Relaxed structures from a DFT study of interstitial Zn in Si2CN4 (Aea2)

They can include metastable forms and reference structures, such as a clean host or a free molecule. Learned potentials proposed many of the starting structures, and made any amorphous part.

A periodic cell (C24N96Si48Zn), relaxed in r2SCAN:
169
Lattice="0 -13.9259 0 0 0 -14.5487 10.9346 -6.963 -7.2743" pbc="T T T"
N 10.814 -8.174 -21.551
N 10.25 -17.117 -21.069
Si 7.663 -18.078 -19.394
Si 10.392 -16.746 -19.396
Si 8.729 -9.779 -19.397
C 10.784 -13.9 -19.151
C 8.174 -6.97 -19.167
N 10.665 -15.098 -19.131
N 10.886 -12.695 -19.11
N 8.312 -8.166 -19.146
N 8.031 -5.775 -19.129
N 10.256 -10.086 -18.652
N 8.887 -17.125 -18.641
N 7.526 -10.767 -18.648
Si 8.728 -16.746 -16.971
Si 7.678 -11.111 -16.968
Si 4.946 -9.802 -16.986
Si 10.395 -9.753 -16.968
Si 5.996 -4.157 -16.969
C 10.925 -20.865 -16.73
N 8.347 -15.123 -16.713
C 8.199 -13.927 -16.728
N 8.05 -12.732 -16.68
N 5.288 -8.171 -16.713
N 10.762 -8.132 -16.679
C 5.472 -6.98 -16.744
N 5.648 -5.788 -16.712
N 7.51 -17.711 -16.22
N 10.249 -17.085 -16.224
N 6.163 -10.753 -16.223
N 3.449 -10.211 -16.24
N 8.881 -10.125 -16.224
N 4.769 -3.202 -16.216
Si 3.267 -9.801 -14.584
C 2.732 -6.972 -14.626
N 2.638 -5.772 -14.578
Si 2.198 -4.141 -14.589
Si 7.67 -18.063 -14.545
Si 4.921 -16.754 -14.541
Si 10.404 -16.729 -14.547
Si 0.543 -11.111 -14.542
Si 5.991 -11.107 -14.547
Si 8.718 -9.772 -14.548
N 2.826 -8.171 -14.55
N 5.272 -15.121 -14.281
N 10.769 -15.104 -14.275
C 0.029 -13.94 -14.312
C 5.438 -13.926 -14.311
C 10.91 -13.907 -14.298
N 0.186 -12.744 -14.288
N 5.599 -12.731 -14.281
N 8.334 -8.151 -14.279
C 8.189 -6.956 -14.31
N 8.044 -5.76 -14.28
N 6.152 -17.709 -13.795
N 8.89 -17.098 -13.797
N 2.058 -10.738 -13.788
N 7.506 -10.749 -13.798
N 4.773 -10.121 -13.797
N 10.233 -10.116 -13.796
N 0.692 -3.825 -13.797
N 3.408 -3.209 -13.787
Si 8.74 -16.738 -12.12
Si 2.222 -11.094 -12.11
Si 7.672 -11.113 -12.123
Si 4.965 -9.786 -12.114
Si 10.389 -9.765 -12.121
Si 0.499 -4.154 -12.111
Si 6.013 -4.155 -12.121
Si 3.242 -2.848 -12.11
C 10.928 -20.877 -11.884
N 2.865 -15.136 -11.851
N 8.374 -15.115 -11.854
C 2.734 -13.933 -11.876
C 8.23 -13.921 -11.891
N 8.092 -12.724 -11.868
C 5.627 -7.003 -11.879
Zn 2.749 -6.949 -11.945
N 5.761 -5.807 -11.855
N 2.603 -12.73 -11.846
N 5.511 -8.206 -11.842
N 10.764 -8.144 -11.84
N 7.516 -17.69 -11.366
N 10.253 -17.099 -11.369
N 6.144 -10.811 -11.377
N 0.703 -10.715 -11.369
N 3.434 -10.098 -11.355
N 8.873 -10.124 -11.373
N 2.029 -3.839 -11.353
N 4.761 -3.229 -11.372
Si 7.675 -18.071 -9.696
Si 4.928 -16.774 -9.699
Si 10.406 -16.736 -9.693
Si 0.537 -11.086 -9.695
Si 6.004 -11.143 -9.694
Si 3.284 -9.766 -9.663
Si 8.721 -9.78 -9.693
Si 2.181 -4.168 -9.661
N 5.312 -15.15 -9.458
C 5.474 -13.956 -9.46
C 10.932 -13.913 -9.47
C 8.203 -6.964 -9.452
N 10.755 -15.105 -9.44
N 5.639 -12.764 -9.4
N 0.151 -12.708 -9.444
N 8.35 -8.159 -9.403
N 8.06 -5.767 -9.438
C 2.731 -6.967 -9.297
N 2.951 -8.156 -9.225
N 2.51 -5.777 -9.216
N 7.518 -10.767 -8.951
N 10.236 -10.141 -8.95
N 6.153 -17.733 -8.949
N 8.892 -17.105 -8.944
N 2.055 -10.746 -8.949
N 4.798 -10.164 -8.942
N 0.666 -3.768 -8.942
N 3.412 -3.188 -8.949
Si 8.734 -16.755 -7.268
Si 2.205 -11.107 -7.272
Si 7.682 -11.12 -7.274
Si 4.956 -9.798 -7.267
Si 10.413 -9.795 -7.273
Si 5.997 -4.162 -7.272
Si 0.51 -4.13 -7.267
Si 3.261 -2.824 -7.273
N 2.904 -15.121 -7.011
N 8.369 -15.131 -6.998
C 2.733 -13.928 -7.039
C 8.214 -13.936 -7.034
N 2.563 -12.735 -7.008
N 8.06 -12.742 -7.009
N 5.351 -8.181 -6.99
C 5.49 -6.984 -7.025
N 5.636 -5.787 -6.998
N 0.111 -5.747 -6.985
N 7.511 -17.718 -6.522
N 6.168 -10.774 -6.522
N 0.691 -10.734 -6.528
N 3.435 -10.151 -6.526
N 8.897 -10.146 -6.522
N 2.031 -3.778 -6.526
N 4.775 -3.196 -6.528
Si 4.933 -16.758 -4.855
Si 0.533 -11.097 -4.854
Si 3.274 -9.783 -4.854
Si 2.192 -4.145 -4.855
Si 6.011 -11.127 -4.847
N 5.31 -15.135 -4.595
C 5.472 -13.941 -4.612
N 0.159 -12.72 -4.592
N 5.635 -12.748 -4.567
N 2.902 -8.158 -4.589
C 2.733 -6.964 -4.62
N 2.563 -5.771 -4.591
N 6.149 -17.72 -4.096
N 2.049 -10.745 -4.108
N 4.792 -10.149 -4.113
N 0.674 -3.78 -4.115
N 3.418 -3.184 -4.108
Si 2.195 -11.117 -2.438
Si 0.519 -4.128 -2.44
Si 3.27 -2.815 -2.438
N 2.954 -15.111 -2.174
C 2.733 -13.929 -2.205
N 2.514 -12.746 -2.175
N 0.169 -5.757 -2.172
N 0.697 -10.73 -1.666
N 2.014 -3.718 -1.693

A periodic cell (C24N96Si48Zn, charge -2), relaxed in r2SCAN:
169
Lattice="0 -13.9259 0 0 0 -14.5487 10.9346 -6.963 -7.2743" pbc="T T T"
N 10.785 -8.124 -21.53
N 10.236 -17.079 -21.067
Si 7.652 -18.039 -19.4
Si 10.404 -16.725 -19.389
Si 8.73 -9.752 -19.387
C 10.906 -13.901 -19.167
C 8.181 -6.935 -19.157
N 10.748 -15.097 -19.121
N 8.344 -8.128 -19.117
N 8.015 -5.742 -19.136
N 7.512 -10.732 -18.657
N 8.885 -17.095 -18.645
N 10.238 -10.11 -18.641
Si 8.726 -16.724 -16.968
Si 7.678 -11.072 -16.977
Si 4.929 -9.767 -16.984
Si 10.441 -9.791 -16.951
Si 5.975 -4.111 -16.979
C 8.2 -13.897 -16.751
C 5.448 -6.938 -16.761
N 8.34 -15.094 -16.733
N 8.056 -12.7 -16.72
N 10.862 -8.154 -16.708
N 5.292 -8.133 -16.733
N 5.603 -5.743 -16.736
N 7.487 -17.68 -16.234
N 10.245 -17.05 -16.213
N 6.151 -10.728 -16.249
N 3.412 -10.119 -16.232
N 8.891 -10.095 -16.243
N 4.747 -3.161 -16.224
Si 7.624 -18.055 -14.552
Si 6.017 -11.083 -14.565
Si 8.732 -9.744 -14.564
Si 4.899 -16.724 -14.539
Si 10.336 -16.679 -14.509
Si 0.528 -11.07 -14.547
Si 3.275 -9.773 -14.544
Si 2.175 -4.129 -14.55
C 8.153 -6.941 -14.356
N 5.258 -15.096 -14.301
C 0.001 -13.892 -14.304
C 5.471 -13.909 -14.333
N 0.153 -12.697 -14.291
N 5.673 -12.722 -14.326
N 2.915 -8.141 -14.292
N 8.381 -8.119 -14.33
C 2.728 -6.951 -14.321
N 2.542 -5.76 -14.304
N 7.919 -5.764 -14.335
N 10.596 -15.028 -14.211
N 10.919 -12.8 -14.147
N 6.114 -17.691 -13.801
N 8.86 -17.173 -13.799
N 2.041 -10.723 -13.797
N 7.498 -10.668 -13.834
N 4.78 -10.153 -13.818
N 10.244 -10.062 -13.81
N 0.662 -3.77 -13.803
N 3.384 -3.163 -13.795
C 10.223 -13.847 -13.69
C 9.034 -13.795 -12.6
N 8.627 -12.601 -12.278
Si 8.739 -16.568 -12.171
Si 7.814 -11.187 -12.193
N 8.578 -14.927 -12.114
Si 2.23 -11.083 -12.114
Si 5.02 -9.813 -12.136
Si 10.386 -9.729 -12.13
Si 0.513 -4.117 -12.118
Si 6.01 -4.123 -12.113
Si 3.232 -2.832 -12.104
N 5.49 -8.187 -11.966
N 2.906 -15.112 -11.867
C 2.722 -13.921 -11.896
N 2.532 -12.73 -11.875
C 5.606 -6.984 -11.922
N 5.777 -5.787 -11.864
N 0.102 -5.742 -11.888
N 10.81 -8.112 -11.844
N 7.495 -17.535 -11.379
N 10.235 -17.073 -11.37
N 6.23 -10.852 -11.425
N 0.701 -10.713 -11.373
N 3.487 -10.161 -11.4
N 8.872 -10.04 -11.376
N 1.996 -3.76 -11.355
N 4.741 -3.217 -11.369
Si 7.663 -17.985 -9.733
Si 4.885 -16.774 -9.693
Si 10.388 -16.703 -9.71
Si 6.053 -11.158 -9.739
Si 0.544 -11.062 -9.687
Si 3.331 -9.682 -9.728
Si 8.721 -9.708 -9.709
Si 2.21 -4.27 -9.683
N 3.289 -8.048 -9.628
N 2.822 -5.789 -9.618
C 5.526 -13.972 -9.47
C 0.045 -13.913 -9.462
C 10.911 -13.885 -9.453
C 8.213 -6.888 -9.49
N 8.09 -5.69 -9.537
N 5.266 -15.148 -9.442
N 10.795 -15.085 -9.41
N 5.788 -12.796 -9.418
N 0.162 -12.708 -9.44
N 8.352 -8.084 -9.38
C 2.542 -7.029 -9.285
N 6.143 -17.708 -8.951
N 2.057 -10.674 -8.97
N 7.54 -10.716 -8.958
N 4.812 -10.236 -8.973
N 8.879 -17.047 -8.938
N 10.242 -10.074 -8.95
N 0.645 -3.886 -8.923
N 3.366 -3.17 -8.949
Zn 1.033 -7.237 -8.098
Si 8.717 -16.712 -7.265
Si 2.188 -11.078 -7.309
Si 7.685 -11.072 -7.286
Si 4.95 -9.807 -7.325
Si 10.396 -9.744 -7.272
Si 5.975 -4.152 -7.284
Si 3.197 -2.841 -7.282
Si 0.427 -4.242 -7.219
N 2.503 -12.736 -7.067
C 5.481 -6.981 -7.069
N 2.833 -15.13 -6.964
N 8.356 -15.087 -6.969
C 2.669 -13.934 -7.046
C 8.222 -13.889 -7.023
N 8.093 -12.692 -7.006
N 5.33 -8.177 -7.048
N 5.659 -5.788 -6.999
N 7.49 -17.68 -6.525
N 0.693 -10.656 -6.536
N 6.168 -10.746 -6.53
N 3.44 -10.16 -6.545
N 8.884 -10.095 -6.517
N 1.998 -3.846 -6.526
N 4.734 -3.2 -6.534
Si 4.901 -16.74 -4.87
Si 6.001 -11.095 -4.86
Si 0.514 -11.047 -4.866
Si 3.27 -9.778 -4.88
Si 2.161 -4.145 -4.847
N 5.268 -15.108 -4.621
C 0.014 -13.88 -4.638
C 5.449 -13.916 -4.636
N 0.165 -12.684 -4.644
N 5.628 -12.724 -4.589
N 2.903 -8.145 -4.642
C 2.717 -6.954 -4.612
N 2.534 -5.766 -4.52
N 6.136 -17.678 -4.106
N 2.041 -10.714 -4.108
N 4.777 -10.129 -4.112
N 0.662 -3.748 -4.098
N 3.395 -3.176 -4.108
Si 2.185 -11.075 -2.433
Si 0.498 -4.103 -2.428
Si 3.237 -2.804 -2.434
N 2.867 -15.097 -2.188
C 2.707 -13.902 -2.207
N 2.547 -12.707 -2.17
N 0.113 -5.725 -2.145
N 0.676 -10.708 -1.674
N 2.022 -3.765 -1.677

A periodic cell (C24N96Si48Zn, charge -3, atomic moments summing to 0.5 μB), relaxed in r2SCAN:
169
Lattice="0 -13.9259 0 0 0 -14.5487 10.9346 -6.963 -7.2743" pbc="T T T"
N 10.782 -8.124 -21.533
N 10.237 -17.084 -21.063
Si 7.652 -18.038 -19.396
Si 10.406 -16.731 -19.384
Si 8.732 -9.758 -19.384
C 10.905 -13.904 -19.166
C 8.178 -6.939 -19.158
N 10.744 -15.099 -19.125
N 8.339 -8.132 -19.119
N 8.014 -5.745 -19.138
N 7.511 -10.732 -18.654
N 8.887 -17.1 -18.639
N 10.239 -10.114 -18.638
Si 8.738 -16.73 -16.956
Si 7.677 -11.08 -16.973
Si 4.931 -9.773 -16.982
Si 5.981 -4.113 -16.975
Si 10.438 -9.799 -16.942
C 5.448 -6.942 -16.762
N 8.332 -15.103 -16.733
C 8.191 -13.906 -16.744
N 8.032 -12.712 -16.726
N 10.829 -8.153 -16.713
N 5.294 -8.138 -16.731
N 5.599 -5.746 -16.743
N 7.492 -17.685 -16.23
N 10.25 -17.063 -16.209
N 6.151 -10.732 -16.243
N 3.418 -10.126 -16.225
N 8.886 -10.106 -16.238
N 4.748 -3.163 -16.226
Si 6.021 -11.086 -14.556
Si 8.727 -9.757 -14.554
Si 7.638 -18.055 -14.544
Si 4.903 -16.729 -14.541
Si 10.352 -16.651 -14.497
Si 0.532 -11.067 -14.547
Si 3.281 -9.773 -14.539
Si 2.175 -4.128 -14.547
C 8.124 -6.954 -14.365
N 5.247 -15.096 -14.312
C 0.002 -13.892 -14.305
C 5.458 -13.909 -14.335
N 0.159 -12.698 -14.289
N 5.642 -12.72 -14.327
N 2.917 -8.138 -14.293
N 8.335 -8.135 -14.342
C 2.729 -6.949 -14.32
N 2.542 -5.758 -14.303
N 7.895 -5.775 -14.345
N 10.63 -15.053 -14.13
N 10.881 -12.789 -14.146
N 6.117 -17.688 -13.803
N 8.875 -17.189 -13.797
N 2.045 -10.72 -13.794
N 7.501 -10.693 -13.828
N 4.788 -10.147 -13.812
N 10.243 -10.043 -13.808
N 0.663 -3.763 -13.799
N 3.39 -3.171 -13.793
C 10.141 -13.849 -13.613
C 9.054 -13.797 -12.598
Si 8.732 -16.545 -12.179
N 8.65 -12.599 -12.163
Si 7.83 -11.213 -12.175
N 8.518 -14.928 -12.102
Si 2.233 -11.079 -12.109
Si 5.022 -9.812 -12.126
Si 10.377 -9.729 -12.13
Si 0.517 -4.119 -12.113
Si 6.012 -4.119 -12.115
Si 3.232 -2.837 -12.101
N 5.483 -8.182 -11.954
N 2.896 -15.115 -11.875
C 2.725 -13.922 -11.899
N 2.548 -12.729 -11.877
C 5.593 -6.978 -11.917
N 5.755 -5.779 -11.865
N 0.103 -5.745 -11.894
N 10.829 -8.119 -11.836
N 7.497 -17.549 -11.381
N 10.229 -17.087 -11.369
N 6.227 -10.848 -11.419
N 0.703 -10.717 -11.369
N 3.485 -10.154 -11.392
N 8.854 -10 -11.38
N 2.001 -3.76 -11.352
N 4.744 -3.208 -11.371
Si 7.663 -17.983 -9.736
Si 4.886 -16.767 -9.693
Si 10.387 -16.702 -9.718
Si 0.545 -11.064 -9.678
Si 6.046 -11.146 -9.738
Si 3.319 -9.672 -9.714
Si 8.715 -9.708 -9.712
Si 2.202 -4.27 -9.67
N 3.238 -8.048 -9.59
N 2.797 -5.795 -9.604
C 5.52 -13.962 -9.466
C 0.033 -13.915 -9.466
C 10.917 -13.888 -9.453
C 8.213 -6.889 -9.468
N 8.081 -5.691 -9.513
N 5.275 -15.141 -9.439
N 10.796 -15.087 -9.408
N 5.759 -12.781 -9.406
N 0.17 -12.713 -9.446
N 8.363 -8.083 -9.352
C 2.502 -7.022 -9.219
N 6.142 -17.703 -8.951
N 2.064 -10.696 -8.967
N 7.533 -10.708 -8.952
N 4.811 -10.222 -8.968
N 3.369 -3.162 -8.95
N 8.881 -17.05 -8.938
N 10.235 -10.08 -8.948
N 0.651 -3.868 -8.918
Zn 1.038 -7.186 -7.956
Si 8.723 -16.715 -7.267
Si 2.187 -11.083 -7.302
Si 7.679 -11.072 -7.285
Si 4.943 -9.8 -7.32
Si 10.393 -9.746 -7.273
Si 5.979 -4.147 -7.284
Si 3.191 -2.845 -7.282
Si 0.401 -4.274 -7.214
N 2.548 -12.732 -7.054
C 5.486 -6.978 -7.064
N 2.853 -15.128 -6.97
N 8.364 -15.088 -6.97
C 2.697 -13.931 -7.044
C 8.222 -13.891 -7.024
N 8.083 -12.694 -7.005
N 5.334 -8.173 -7.031
N 5.672 -5.785 -7.003
N 7.493 -17.676 -6.522
N 0.687 -10.703 -6.541
N 6.164 -10.745 -6.528
N 3.435 -10.152 -6.538
N 8.881 -10.095 -6.517
N 1.988 -3.83 -6.53
N 4.734 -3.204 -6.535
Si 4.894 -16.746 -4.87
Si 0.51 -11.051 -4.867
Si 6.001 -11.094 -4.858
Si 3.267 -9.772 -4.873
Si 2.148 -4.146 -4.859
N 5.269 -15.111 -4.618
C 0.032 -13.886 -4.62
C 5.446 -13.919 -4.637
N 0.187 -12.691 -4.609
N 5.623 -12.726 -4.597
N 2.92 -8.14 -4.613
C 2.721 -6.95 -4.605
N 2.543 -5.761 -4.522
N 6.133 -17.68 -4.104
N 2.041 -10.713 -4.106
N 4.777 -10.135 -4.108
N 0.657 -3.748 -4.093
N 3.388 -3.176 -4.107
Si 2.184 -11.072 -2.433
Si 0.493 -4.109 -2.429
Si 3.236 -2.808 -2.435
N 2.876 -15.097 -2.191
C 2.712 -13.902 -2.21
N 2.55 -12.707 -2.17
N 0.133 -5.729 -2.129
N 0.677 -10.71 -1.674
N 2.016 -3.757 -1.673

A periodic cell (C24N96Si48Zn, charge -1, atomic moments summing to 0.6 μB), relaxed in r2SCAN:
169
Lattice="0 -13.9259 0 0 0 -14.5487 10.9346 -6.963 -7.2743" pbc="T T T"
C 10.933 -20.884 -21.589
N 10.777 -8.154 -21.569
N 10.251 -17.091 -21.08
Si 7.693 -18.05 -19.417
Si 10.41 -16.727 -19.403
Si 8.734 -9.773 -19.403
N 8.399 -8.132 -19.157
C 8.305 -6.927 -19.178
N 8.196 -5.727 -19.151
N 10.808 -15.105 -19.148
N 8.893 -17.061 -18.659
N 7.503 -10.721 -18.653
N 10.247 -10.135 -18.652
C 5.486 -7.012 -17.294
Si 8.721 -16.743 -16.974
Si 7.652 -11.095 -16.975
Si 10.397 -9.779 -16.974
Si 4.942 -9.708 -16.968
Si 6 -4.266 -17.001
N 8.364 -15.112 -16.695
C 8.204 -13.917 -16.743
N 8.051 -12.721 -16.73
N 10.78 -8.154 -16.712
N 5.672 -5.853 -16.737
N 5.282 -8.128 -16.646
N 7.517 -17.725 -16.24
N 10.251 -17.1 -16.232
N 6.139 -10.758 -16.232
N 3.42 -10.167 -16.229
N 8.883 -10.135 -16.226
N 4.8 -3.224 -16.244
Si 7.667 -18.088 -14.57
Si 4.95 -16.768 -14.581
Si 10.401 -16.753 -14.554
Si 5.988 -11.111 -14.561
Si 3.271 -9.778 -14.565
Si 2.212 -4.156 -14.553
Si 0.535 -11.101 -14.546
Si 8.722 -9.783 -14.549
N 5.31 -15.133 -14.321
N 10.777 -15.128 -14.28
C 5.467 -13.937 -14.337
N 0.156 -12.727 -14.274
N 5.624 -12.742 -14.29
N 2.867 -8.166 -14.267
N 8.371 -8.162 -14.261
C 2.73 -6.97 -14.308
C 8.205 -6.968 -14.301
N 2.563 -5.777 -14.267
N 8.071 -5.772 -14.259
N 6.167 -17.708 -13.801
N 8.887 -17.11 -13.809
N 7.504 -10.754 -13.799
N 2.048 -10.744 -13.8
N 4.771 -10.156 -13.792
N 10.243 -10.156 -13.805
N 0.694 -3.778 -13.805
N 3.432 -3.183 -13.812
Si 8.732 -16.751 -12.134
Si 2.208 -11.089 -12.124
Si 7.652 -11.109 -12.122
Si 4.932 -9.77 -12.127
Si 10.396 -9.795 -12.131
Si 0.54 -4.128 -12.129
Si 6 -4.135 -12.13
Si 3.28 -2.804 -12.141
N 2.906 -15.103 -11.883
N 8.357 -15.124 -11.864
C 2.747 -13.908 -11.901
C 8.186 -13.931 -11.89
N 2.588 -12.714 -11.857
N 8.016 -12.738 -11.854
N 10.76 -8.169 -11.867
N 5.305 -8.145 -11.867
C 10.909 -6.974 -11.9
C 0.024 -6.948 -11.894
C 5.459 -6.95 -11.894
N 0.176 -5.752 -11.852
N 5.611 -5.755 -11.856
N 7.517 -17.714 -11.378
N 10.251 -17.106 -11.384
N 0.689 -10.739 -11.377
N 6.147 -10.732 -11.361
N 8.885 -10.155 -11.376
N 3.421 -10.121 -11.363
N 2.052 -3.756 -11.383
N 4.79 -3.154 -11.377
Si 7.665 -18.069 -9.701
Si 10.408 -16.755 -9.707
Si 4.945 -16.724 -9.696
Si 0.538 -11.1 -9.702
Si 5.98 -11.062 -9.677
Si 8.735 -9.782 -9.702
Si 3.261 -9.748 -9.688
Si 2.212 -4.119 -9.708
C 0.004 -13.922 -9.467
C 8.206 -6.959 -9.467
C 2.717 -6.94 -9.467
N 2.603 -5.741 -9.46
N 5.308 -15.086 -9.435
N 10.783 -15.129 -9.441
C 5.442 -13.887 -9.45
N 0.168 -12.728 -9.438
N 5.572 -12.686 -9.406
N 8.388 -8.151 -9.448
N 2.811 -8.142 -9.421
N 8.041 -5.767 -9.433
N 6.152 -17.71 -8.955
N 8.89 -17.102 -8.96
N 2.058 -10.751 -8.953
N 10.249 -10.147 -8.953
N 0.69 -3.78 -8.959
N 3.423 -3.15 -8.954
N 7.509 -10.733 -8.946
N 4.792 -10.04 -8.931
C 5.452 -6.958 -7.394
Si 8.731 -16.741 -7.285
Si 2.21 -11.107 -7.277
Si 7.658 -11.095 -7.269
Si 10.406 -9.781 -7.279
Si 5.995 -4.199 -7.275
Si 0.532 -4.149 -7.285
Si 3.276 -2.82 -7.27
Si 4.943 -9.691 -7.234
N 2.886 -15.125 -6.99
N 8.366 -15.109 -7.026
C 2.733 -13.929 -7.029
C 8.199 -13.916 -7.048
N 2.576 -12.734 -7.006
N 8.033 -12.722 -7.013
C 0.002 -6.971 -7.049
N 0.161 -5.776 -7.031
N 5.661 -5.808 -6.881
N 5.301 -8.083 -6.729
N 7.521 -17.708 -6.544
N 0.688 -10.758 -6.531
N 6.146 -10.732 -6.526
N 3.414 -10.134 -6.527
N 8.89 -10.136 -6.528
N 2.048 -3.794 -6.535
N 4.79 -3.183 -6.537
Si 4.955 -16.766 -4.859
Si 0.525 -11.124 -4.856
Si 5.984 -11.101 -4.852
Si 2.196 -4.158 -4.859
Si 3.239 -9.811 -4.848
Zn 5.481 -7.288 -4.798
N 5.286 -15.122 -4.591
C 5.458 -13.929 -4.618
N 0.122 -12.742 -4.597
N 5.627 -12.733 -4.588
N 2.779 -8.199 -4.575
C 2.623 -7.002 -4.612
N 2.48 -5.806 -4.598
N 6.184 -17.713 -4.125
N 2.043 -10.801 -4.102
N 4.765 -10.128 -4.115
N 0.688 -3.783 -4.104
N 3.436 -3.226 -4.111
Si 2.21 -11.136 -2.418
Si 0.535 -4.15 -2.429
Si 3.292 -2.861 -2.433
N 2.905 -15.157 -2.179
C 2.736 -13.963 -2.197
N 2.562 -12.77 -2.158
C 0 -6.97 -2.197
N 0.146 -5.774 -2.169
N 0.685 -10.765 -1.679
N 2.05 -3.805 -1.682

A periodic cell (C24N96Si48Zn, charge +1, atomic moments summing to 0.6 μB), relaxed in r2SCAN:
169
Lattice="0 -13.9259 0 0 0 -14.5487 10.9346 -6.963 -7.2743" pbc="T T T"
N 10.667 -8.127 -21.572
C 10.915 -6.956 -21.595
N 10.263 -17.106 -21.072
Si 7.682 -18.072 -19.4
Si 10.4 -16.721 -19.395
Si 8.728 -9.785 -19.399
N 10.778 -15.099 -19.155
C 8.199 -6.966 -19.162
N 8.345 -8.162 -19.137
N 8.056 -5.769 -19.128
N 8.895 -17.095 -18.65
N 10.25 -10.127 -18.654
N 7.516 -10.759 -18.649
Si 8.734 -16.736 -16.973
Si 7.67 -11.103 -16.973
Si 10.405 -9.771 -16.977
Si 4.946 -9.744 -16.986
Si 6.001 -4.115 -16.98
C 10.927 -20.876 -16.743
N 8.351 -15.115 -16.708
C 8.184 -13.922 -16.727
N 8.007 -12.73 -16.679
N 5.295 -8.119 -16.71
N 10.768 -8.144 -16.71
C 5.442 -6.922 -16.735
N 5.581 -5.725 -16.693
N 7.516 -17.705 -16.225
N 10.251 -17.09 -16.226
N 6.155 -10.714 -16.227
N 3.425 -10.102 -16.22
N 8.893 -10.14 -16.228
N 4.786 -3.113 -16.235
Si 7.678 -18.079 -14.552
Si 4.971 -16.721 -14.551
Si 0.528 -11.092 -14.554
Si 5.998 -11.066 -14.557
Si 8.735 -9.788 -14.552
Si 3.282 -9.709 -14.55
Si 10.41 -16.742 -14.547
Si 2.221 -4.079 -14.548
Zn 2.953 -12.909 -14.395
N 5.473 -15.103 -14.3
N 10.78 -15.12 -14.275
C 5.533 -13.905 -14.335
N 0.297 -12.747 -14.286
N 5.469 -12.685 -14.314
N 8.337 -8.172 -14.272
C 8.19 -6.976 -14.312
C 2.716 -6.914 -14.293
N 8.039 -5.78 -14.29
N 2.6 -5.715 -14.279
N 2.824 -8.121 -14.246
N 6.157 -17.717 -13.806
N 8.895 -17.111 -13.802
N 2.11 -10.812 -13.817
N 7.515 -10.773 -13.808
N 4.789 -10.086 -13.801
N 10.251 -10.143 -13.806
N 0.705 -3.729 -13.803
N 3.438 -3.09 -13.8
Si 8.744 -16.748 -12.128
Si 2.21 -11.075 -12.078
Si 7.67 -11.118 -12.125
Si 4.951 -9.753 -12.113
Si 10.405 -9.787 -12.131
Si 0.539 -4.119 -12.131
Si 6.011 -4.134 -12.123
Si 3.283 -2.794 -12.104
N 8.37 -15.127 -11.85
C 8.202 -13.935 -11.885
N 8.028 -12.742 -11.861
N 10.769 -8.161 -11.859
C 10.933 -6.968 -11.883
C 0.002 -6.941 -11.914
C 5.479 -6.945 -11.867
N 0.165 -5.748 -11.896
C 2.739 -13.908 -11.782
N 2.587 -12.703 -11.782
N 5.331 -8.14 -11.833
N 5.624 -5.75 -11.839
N 2.904 -15.098 -11.748
N 7.529 -17.715 -11.379
N 10.264 -17.099 -11.378
N 6.152 -10.75 -11.382
N 0.691 -10.72 -11.376
N 8.89 -10.151 -11.382
N 3.426 -10.101 -11.374
N 2.059 -3.771 -11.386
N 4.8 -3.154 -11.377
Si 7.684 -18.075 -9.703
Si 4.954 -16.74 -9.694
Si 10.41 -16.725 -9.707
Si 0.531 -11.096 -9.695
Si 5.998 -11.107 -9.702
Si 3.271 -9.761 -9.686
Si 8.728 -9.784 -9.708
Si 2.209 -4.134 -9.706
C 5.478 -13.924 -9.452
C 2.733 -6.951 -9.455
C 8.209 -6.966 -9.468
N 5.332 -15.12 -9.415
N 10.799 -15.108 -9.429
N 0.152 -12.718 -9.447
N 5.621 -12.728 -9.431
N 8.356 -8.161 -9.443
N 2.889 -8.146 -9.414
N 2.575 -5.758 -9.438
N 8.068 -5.769 -9.43
N 6.169 -17.719 -8.957
N 8.904 -17.101 -8.954
N 7.515 -10.754 -8.954
N 2.052 -10.744 -8.956
N 4.787 -10.132 -8.952
N 10.247 -10.138 -8.957
N 0.693 -3.774 -8.961
N 3.432 -3.172 -8.96
Si 8.737 -16.745 -7.28
Si 2.208 -11.115 -7.28
Si 7.665 -11.118 -7.278
Si 4.943 -9.782 -7.275
Si 10.382 -9.785 -7.283
Si 6.013 -4.154 -7.282
Si 0.535 -4.145 -7.287
Si 3.273 -2.821 -7.283
N 2.895 -15.127 -7.005
N 8.376 -15.126 -7
C 2.738 -13.932 -7.041
C 8.207 -13.933 -7.038
N 2.579 -12.738 -7.014
N 8.039 -12.741 -7.014
N 5.319 -8.162 -6.997
C 0.002 -6.962 -7.041
C 5.478 -6.968 -7.033
N 0.156 -5.767 -7.019
N 5.637 -5.774 -7.005
N 7.529 -17.72 -6.53
N 0.693 -10.755 -6.528
N 6.154 -10.759 -6.527
N 8.885 -10.158 -6.524
N 3.425 -10.145 -6.533
N 2.053 -3.795 -6.54
N 4.793 -3.18 -6.543
Si 4.95 -16.75 -4.871
Si 0.535 -11.118 -4.854
Si 3.272 -9.784 -4.863
Si 2.202 -4.163 -4.868
Si 5.999 -11.112 -4.85
N 5.297 -15.121 -4.593
C 5.456 -13.927 -4.617
N 0.169 -12.738 -4.562
N 5.604 -12.73 -4.572
N 2.866 -8.176 -4.577
C 2.712 -6.981 -4.618
N 2.553 -5.788 -4.593
N 6.169 -17.703 -4.107
N 2.064 -10.771 -4.109
N 4.786 -10.129 -4.104
N 0.697 -3.782 -4.105
N 3.442 -3.219 -4.124
Si 3.277 -2.819 -2.472
N 2.858 -15.077 -2.405
Si 2.212 -11.064 -2.436
Si 0.543 -4.13 -2.428
C 2.734 -13.894 -2.328
C 0.031 -6.951 -2.179
N 0.205 -5.758 -2.139
N 2.639 -12.698 -2.046
N 0.701 -10.734 -1.675
N 2.056 -3.727 -1.675
